Relaxed structures: InVO4

In InVO4, a fraction x of the In atoms was replaced by Al. Every composition used one cell of 12 atoms with 2 of these sites, and the atoms and the lattice relaxed.

InVO4 (Cmcm), relaxed in AM05 (SIESTA):
{"group": "Cmcm", "cell": {"a": 5.768, "b": 8.53, "c": 6.696}, "sites": [["In", "4a", 0, 0, 0], ["O", "8f", 0, 0.2508, 0.5455], ["O", "8g", 0.2441, 0.0218, 0.25], ["V", "4c", 0, 0.3614, 0.75]]}

AlInV2O8 (C2/m), relaxed in LDA (ABINIT):
{"group": "C2/m", "cell": {"a": 8.168, "b": 5.538, "c": 6.192, "beta": 90.09}, "sites": [["Al", "2c", 0, 0, 0.5], ["In", "2a", 0, 0, 0], ["O", "4i", 0.2254, 0, 0.4611], ["O", "4i", 0.241, 0.5, 0.9665], ["O", "8j", 0.0218, 0.2337, 0.7229], ["V", "4i", 0.1397, 0.5, 0.7352]]}

AlInV2O8 (C2/m), relaxed in AM05 (SIESTA):
{"group": "C2/m", "cell": {"a": 8.326, "b": 5.604, "c": 6.317, "beta": 90.16}, "sites": [["Al", "2c", 0, 0, 0.5], ["In", "2a", 0, 0, 0], ["O", "4i", 0.2248, 0, 0.4593], ["O", "4i", 0.24, 0.5, 0.9644], ["O", "8j", 0.0229, 0.2355, 0.7224], ["V", "4i", 0.142, 0.5, 0.7346]]}

AlVO4 (Cmcm), relaxed in AM05 (SIESTA):
{"group": "Cmcm", "cell": {"a": 5.504, "b": 8.079, "c": 5.857}, "sites": [["Al", "4a", 0, 0, 0], ["O", "8f", 0, 0.2346, 0.5248], ["O", "8g", 0.2296, 0.0181, 0.25], ["V", "4c", 0, 0.3578, 0.75]]}
